NaScAg2P2 (P-62m)

NaScAg2P2 was built from NaScAg2As2 (P-62m; itself made from CaAgP by substitution) by replacing As by P.

GPAW relaxed the cell in PBE, with GPAW's PBE PAW data sets, plane waves to 500 eV, Gaussian smearing of 0.02 eV. A copy was also relaxed with the machine-learned potential PET-MAD-S 1.6.

Computing times, on virtual CPUs of a shared server
Method | k-points | One run
PBE (GPAW) | 3×3×2 | 7 min on 2 CPUs
HSE06 (VASP) | 2×2×1 | not given
PET-MAD-S 1.6 | n/a | under 1 s on 1 CPU
One run is the wall time to compute the 18-atom cell from scratch, at fixed geometry with those k-points, plus any analysis of its bands, orbitals and charges, which differs between methods.

The formation energy's elemental references include orthorhombic P.

{"space_group": "P-62m (No. 189)", "abc_angstrom": [6.784, 6.784, 8.328], "angles": [90, 90, 120], "sites": [["Na", "3f", 0, 0.5789, 0], ["Sc", "3g", 0, 0.5959, 0.5], ["P", "1a", 0, 0, 0], ["P", "4h", 0.3333, 0.6667, 0.2828], ["P", "1b", 0, 0, 0.5], ["Ag", "6i", 0, 0.2559, 0.2498]]}

Property | PBE | PET-MAD-S 1.6
Formation energy (eV/atom) | −0.562 | −0.647
Volume per atom (Å³) | 18.44 | 18.30
Bulk modulus (GPa) | n/a | 69

It has no band gap in PBE.

At 0 K, PET-MAD-S 1.6 finds no imaginary vibration in a supercell of 72 atoms.